Trigonal BaSr2V2O8 from first principles

This crystal was derived from Ba3V2O8 (R-3m) by replacing 66.7% of the Ba by Sr in an ordered pattern.

How was it computed?
Structure relaxed by HSE06 in our DFT code. Relaxed separately: r2SCAN (our DFT code) and the machine-learned potential PET-MAD-S 1.6.

Computing times, on virtual CPUs of a shared AMD EPYC server
Method | k-points | One run
HSE06 (our DFT code) | 5×5×5 | 57 s on 4 CPUs
r2SCAN (our DFT code) | 5×5×5 | 48 s on 1 CPU
revTPSS (VASP) | 5×5×5 | not given
revPBE0 (our DFT code) | 3×3×3 | 69 s on 1 CPU
HSE06+BSE (VASP) | 4×4×4 | not given
PET-MAD-S 1.6 | n/a | under 1 s on 1 CPU
One run is the wall time to compute the 13-atom cell from scratch, at fixed geometry with those k-points, plus any analysis of its bands, orbitals and charges, which differs between methods. Semilocal runs correct the energies, forces and stresses of revPBE0 (our DFT code) for a coarse k-mesh, and a single run's time leaves them out. The time of a method with +BSE in its name includes its semilocal bands and screening, but not the run whose gap it borrows.

A machine-learned potential finds that this structure, once disturbed, distorts and gains at least 6 meV per atom.

Where are the atoms?
The crystal is trigonal (R3m). Its primitive cell in POSCAR format:
BaSr2V2O8
1.0
2.8525 4.9407 0
-2.8525 4.9407 0
0 -3.2938 6.8367
O V Sr Ba
8 2 2 1
Direct
0.3223 0.3223 0.9668
0.6758 0.6758 0.0274
0.7315 0.2413 0.7044
0.27 0.7576 0.2975
0.7315 0.7315 0.7044
0.27 0.27 0.2975
0.2413 0.7315 0.7044
0.7576 0.27 0.2975
0.4043 0.4043 0.2128
0.5947 0.5947 0.7841
0.9997 0.9997 0.999
0.2036 0.2036 0.6109
0.7978 0.7978 0.3933

V has 4 O at 1.66 to 1.71 Å.

What is known of its stability?
At 0 K, HSE06 finds it unstable, with imaginary vibration at the zone centre (down to 96i cm⁻¹).

What does the calculation predict?
Property | Method and value
Band gap (eV) | HSE06 gives 5.45, r2SCAN gives 4.13
Formation energy (eV/atom) | HSE06 gives −2.949, r2SCAN gives −3.116
Volume per atom (Å³) | HSE06 gives 14.82, r2SCAN gives 14.78, PET-MAD-S 1.6 gives 14.74
Harmonic-mean electron mass (m_e) | r2SCAN gives 2.169
Harmonic-mean hole mass (m_e) | r2SCAN gives 2.37

In HSE06 the gap is indirect. Excitons were added by the Bethe-Salpeter equation (HSE06+BSE, in VASP), on PBEsol bands moved rigidly to the gap of HSE06. In tests, such excitons' binding energies lay up to 35% above those of published calculations. The ions are held still. In a polar crystal their screening weakens the real binding, at times severalfold if it is well under 1 eV. The equation's k-mesh and limited bands can put its refractive index 5% off, or 10% near the absorption edge. HSE06's gap is often 1 to 3 eV too narrow in a wide-gap crystal, and about 1 eV in a thin film, which puts the excitons too low by as much, and an index up to 15% too high. In HSE06+BSE, the lowest direct exciton's binding energy is 2.01 eV, the lowest bright exciton's energy is 4.07 eV and the mean refractive index at 589 nm is 1.98. The binding energy counts from the smallest direct gap, and that exciton is dark or weak.